Computed properties of RuWN2 (Amm2)

RuWN2 was built from TaWN2 (Amm2; itself made from WN by substitution) by replacing Ta by Ru.

GPAW relaxed the cell in PBEsol, with GPAW's PBE PAW data sets, plane waves to 850 eV, Gaussian smearing of 0.1 eV. A copy was also relaxed with the machine-learned potential PET-OMat-S.

Computing times, on virtual CPUs of a shared server
Method | k-points | One run
PBEsol (GPAW) | 13×8×8 | 3.3 min on 8 CPUs
r2SCAN (VASP) | 13×8×8 | not given
PET-OMat-S | n/a | 1.3 s on 1 CPU
One run is the wall time to compute the 8-atom cell from scratch, at fixed geometry with those k-points, plus any analysis of its bands, orbitals and charges, which differs between methods.

A machine-learned potential finds that this structure, once disturbed, distorts and gains at least 68 meV per atom. The density of states is a broadened average over interpolated bands, and can be 20% or more from the value at the Fermi level itself.

{"space_group": "Amm2 (No. 38)", "abc_angstrom": [2.87, 5.739, 9.901], "angles": [90, 90, 90], "sites": [["N", "4e", 0.5, 0.2896, 0.3415], ["N", "4d", 0, 0.2305, 0.092], ["Ru", "2a", 0, 0, 0.2449], ["Ru", "2b", 0.5, 0, 0.4601], ["W", "2a", 0, 0, 0.7515], ["W", "2b", 0.5, 0, 0.0099]]}

At 0 K, PET-OMat-S finds it unstable, with imaginary vibration at the zone centre (down to 87i cm⁻¹).

Property | Method and value
Formation energy (eV/atom) | PBEsol gives 0.009, PET-OMat-S gives 0.107
Volume per atom (Å³) | PBEsol gives 10.19, PET-OMat-S gives 10.60
Density of states at E_F (states/eV per atom) | PBEsol gives 0.44

It has no band gap in PBEsol, and the states at the Fermi level are mainly Ru d. Local-orbital PBEsol in the program SIESTA disagrees on the formation energy, giving −0.197 eV/atom.